Computed properties of ZnCd4S3Se2 (Immm)

This crystal was modelled from Cd5S3Se2 (Immm; itself made from CdS by substitution) by replacing 20% of the Cd by Zn in an ordered pattern.

How was it computed?
The geometry is from r2SCAN (VASP, 450 eV cutoff) under symmetry constraints. Values from PBEsol (GPAW) and the machine-learned potential MACE-MPA-0 follow a separate relaxation.

Computing times, on virtual CPUs of a shared AMD EPYC server
Method | k-points | One run
r2SCAN (VASP) | 8×8×8 | not given
PBEsol (GPAW) | 8×8×8 | 8.4 min on 8 CPUs
MACE-MPA-0 | n/a | under 1 s on 1 CPU
One run is the wall time to compute the 10-atom cell from scratch, at fixed geometry with those k-points, plus any analysis of its bands, orbitals and charges, which differs between methods.

A machine-learned potential finds that this structure, once disturbed, distorts and gains at least 137 meV per atom. The formation energy's elemental references include the S8 molecule. The density of states is a broadened average over interpolated bands, and can be 20% or more from the value at the Fermi level itself.

What does the calculation predict?
Method | Band gap (eV) | Formation energy (eV/atom) | Volume per atom (Å³) | Density of states within 0.4 eV of E_F (states/eV per atom)
r2SCAN | 0.02 | −0.645 | 20.62 | n/a
PBEsol | 0.00 | −0.495 | 19.88 | 0.22
MACE-MPA-0 | n/a | −0.470 | 21.18 | n/a

What is known of its stability?
At 0 K, MACE-MPA-0 finds it unstable, with imaginary vibration at the zone centre (down to 128i cm⁻¹).

Where are the atoms?
The crystal is orthorhombic (Immm). Its primitive cell in JSON:
{"lattice_angstrom": [[-3.8427, 0.0, 0.0], [0.0, 5.5165, 0.0], [1.9213, -2.7583, -9.7263]], "species": ["S", "S", "S", "Se", "Se", "Zn", "Cd", "Cd", "Cd", "Cd"], "fractional": [[0.0, 0.5, 0.0], [0.4116, 0.9116, 0.8231], [0.5884, 0.0884, 0.1769], [0.7997, 0.2997, 0.5993], [0.2003, 0.7003, 0.4007], [0.0, 0.0, 0.0], [0.405, 0.405, 0.8099], [0.8092, 0.8092, 0.6185], [0.1908, 0.1908, 0.3815], [0.595, 0.595, 0.1901]]}